Crystal record: Sc2In2Te3 (R-3m)

This crystal was derived from Sc2Bi2Se3 (R-3m; itself made from Bi4Te3 by substitution) by replacing Se by Te, then replacing Bi by In.

VASP relaxed the cell in PBE+D3(BJ), with PBE PAW potentials (Sc_sv, In_d, Te), a 450 eV cutoff, Gaussian smearing of 0.1 eV.

Computing times, on virtual CPUs of a shared server
Method | k-points | One run
PBE+D3(BJ) (VASP) | 10×10×10 | 3.8 min on 8 CPUs
One run is the wall time to compute the 7-atom cell from scratch, at fixed geometry with those k-points, plus any analysis of its bands, orbitals and charges, which differs between methods.

A machine-learned potential finds that this structure, once disturbed, distorts and gains at least 180 meV per atom. The density of states is a broadened average over interpolated bands, and can be 20% or more from the value at the Fermi level itself.

The crystal is trigonal (R-3m). Its primitive cell in extended XYZ format, in Å:
7
Lattice="-2.0252 3.5078 0 2.0252 3.5078 0 -2.0252 -1.1693 -14.5348" pbc="T T T"
Sc 0 2.339 -8.559
Sc -2.025 3.508 -5.976
Te 0 0 0
Te 0 4.677 -4.31
Te -2.025 1.169 -10.224
In 0 2.339 -1.968
In -2.025 3.508 -12.567

Formation energy (eV/atom): PBE+D3(BJ) gives −0.367
Volume per atom (Å³): PBE+D3(BJ) gives 29.50
Density of states at E_F (states/eV per atom): PBE+D3(BJ) gives 0.96

It has no band gap in PBE+D3(BJ), and the states at the Fermi level are mainly Sc d.